Relaxed structures: Al7PAs6

Biaxial strain was applied to Al7PAs6 in the (0001) plane. Positive strain is tensile. Indices refer to the conventional cell of the ordered crystal (R3m). On the cubic axes of the simpler crystal in which P and As aren't told apart, (0001) is of the type {111}. The atoms and the rest of the lattice relaxed, so that the only stress is the imposed one.

Al7PAs6 (R3m), -1% biaxial strain in the (0001) plane, relaxed in r2SCAN (VASP):
{"group": "R3m", "cell": {"a": 3.952, "c": 68.815}, "sites": [["Al", "3a", 0, 0, 0.0005], ["Al", "3a", 0, 0, 0.1418], ["Al", "3a", 0, 0, 0.2858], ["Al", "3a", 0, 0, 0.4298], ["Al", "3a", 0, 0, 0.5712], ["Al", "3a", 0, 0, 0.7151], ["Al", "3a", 0, 0, 0.8565], ["As", "3a", 0, 0, 0.0361], ["As", "3a", 0, 0, 0.1775], ["As", "3a", 0, 0, 0.3215], ["As", "3a", 0, 0, 0.6068], ["As", "3a", 0, 0, 0.7508], ["As", "3a", 0, 0, 0.8922], ["P", "3a", 0, 0, 0.4643]]}

Al7PAs6 (R3m), -1% biaxial strain in the (0001) plane, relaxed in PBEsol (VASP):
{"group": "R3m", "cell": {"a": 3.956, "c": 68.877}, "sites": [["Al", "3a", 0, 0, 0.1435], ["Al", "3a", 0, 0, 0.2848], ["Al", "3a", 0, 0, 0.4289], ["Al", "3a", 0, 0, 0.5701], ["Al", "3a", 0, 0, 0.7142], ["Al", "3a", 0, 0, 0.8582], ["Al", "3a", 0, 0, 0.9995], ["As", "3a", 0, 0, 0.1079], ["As", "3a", 0, 0, 0.2492], ["As", "3a", 0, 0, 0.3932], ["As", "3a", 0, 0, 0.6785], ["As", "3a", 0, 0, 0.8225], ["As", "3a", 0, 0, 0.9638], ["P", "3a", 0, 0, 0.5357]]}

Al7PAs6 (R3m), +1% biaxial strain in the (0001) plane, relaxed in r2SCAN (VASP):
{"group": "R3m", "cell": {"a": 4.031, "c": 68.147}, "sites": [["Al", "3a", 0, 0, 0.1437], ["Al", "3a", 0, 0, 0.2851], ["Al", "3a", 0, 0, 0.429], ["Al", "3a", 0, 0, 0.5704], ["Al", "3a", 0, 0, 0.7144], ["Al", "3a", 0, 0, 0.8583], ["Al", "3a", 0, 0, 0.9997], ["As", "3a", 0, 0, 0.1076], ["As", "3a", 0, 0, 0.249], ["As", "3a", 0, 0, 0.3929], ["As", "3a", 0, 0, 0.6783], ["As", "3a", 0, 0, 0.8223], ["As", "3a", 0, 0, 0.9637], ["P", "3a", 0, 0, 0.5356]]}

Al7PAs6 (R3m), +1% biaxial strain in the (0001) plane, relaxed in PBEsol (VASP):
{"group": "R3m", "cell": {"a": 4.036, "c": 68.133}, "sites": [["Al", "3a", 0, 0, 0.0003], ["Al", "3a", 0, 0, 0.1416], ["Al", "3a", 0, 0, 0.2856], ["Al", "3a", 0, 0, 0.4297], ["Al", "3a", 0, 0, 0.5709], ["Al", "3a", 0, 0, 0.715], ["Al", "3a", 0, 0, 0.8563], ["As", "3a", 0, 0, 0.0364], ["As", "3a", 0, 0, 0.1777], ["As", "3a", 0, 0, 0.3217], ["As", "3a", 0, 0, 0.607], ["As", "3a", 0, 0, 0.7511], ["As", "3a", 0, 0, 0.8924], ["P", "3a", 0, 0, 0.4645]]}

Al7PAs6 (R3m), +2% biaxial strain in the (0001) plane, relaxed in r2SCAN (VASP):
{"group": "R3m", "cell": {"a": 4.071, "c": 67.833}, "sites": [["Al", "3a", 0, 0, 0.0002], ["Al", "3a", 0, 0, 0.1416], ["Al", "3a", 0, 0, 0.2855], ["Al", "3a", 0, 0, 0.4295], ["Al", "3a", 0, 0, 0.5709], ["Al", "3a", 0, 0, 0.7148], ["Al", "3a", 0, 0, 0.8562], ["As", "3a", 0, 0, 0.0364], ["As", "3a", 0, 0, 0.1779], ["As", "3a", 0, 0, 0.3218], ["As", "3a", 0, 0, 0.6071], ["As", "3a", 0, 0, 0.7511], ["As", "3a", 0, 0, 0.8925], ["P", "3a", 0, 0, 0.4645]]}

Al7PAs6 (R3m), +2% biaxial strain in the (0001) plane, relaxed in PBEsol (VASP):
{"group": "R3m", "cell": {"a": 4.076, "c": 67.781}, "sites": [["Al", "3a", 0, 0, 0.0002], ["Al", "3a", 0, 0, 0.1415], ["Al", "3a", 0, 0, 0.2855], ["Al", "3a", 0, 0, 0.4295], ["Al", "3a", 0, 0, 0.5708], ["Al", "3a", 0, 0, 0.7148], ["Al", "3a", 0, 0, 0.8562], ["As", "3a", 0, 0, 0.0365], ["As", "3a", 0, 0, 0.1778], ["As", "3a", 0, 0, 0.3218], ["As", "3a", 0, 0, 0.6071], ["As", "3a", 0, 0, 0.7512], ["As", "3a", 0, 0, 0.8925], ["P", "3a", 0, 0, 0.4646]]}

Al7PAs6 (R3m), +2% biaxial strain in the (0001) plane, other dimensions held, relaxed in r2SCAN (VASP):
{"group": "R3m", "cell": {"a": 4.071, "c": 68.462}, "sites": [["Al", "3a", 0, 0, 0.0002], ["Al", "3a", 0, 0, 0.1416], ["Al", "3a", 0, 0, 0.2856], ["Al", "3a", 0, 0, 0.4296], ["Al", "3a", 0, 0, 0.571], ["Al", "3a", 0, 0, 0.7149], ["Al", "3a", 0, 0, 0.8563], ["As", "3a", 0, 0, 0.0364], ["As", "3a", 0, 0, 0.1778], ["As", "3a", 0, 0, 0.3217], ["As", "3a", 0, 0, 0.6071], ["As", "3a", 0, 0, 0.751], ["As", "3a", 0, 0, 0.8924], ["P", "3a", 0, 0, 0.4644]]}

Al7PAs6 (R3m), +2% biaxial strain in the (0001) plane, other dimensions held, relaxed in PBEsol (VASP):
{"group": "R3m", "cell": {"a": 4.076, "c": 68.497}, "sites": [["Al", "3a", 0, 0, 0.0003], ["Al", "3a", 0, 0, 0.1416], ["Al", "3a", 0, 0, 0.2856], ["Al", "3a", 0, 0, 0.4296], ["Al", "3a", 0, 0, 0.5709], ["Al", "3a", 0, 0, 0.7149], ["Al", "3a", 0, 0, 0.8562], ["As", "3a", 0, 0, 0.0364], ["As", "3a", 0, 0, 0.1777], ["As", "3a", 0, 0, 0.3217], ["As", "3a", 0, 0, 0.6071], ["As", "3a", 0, 0, 0.7511], ["As", "3a", 0, 0, 0.8924], ["P", "3a", 0, 0, 0.4645]]}
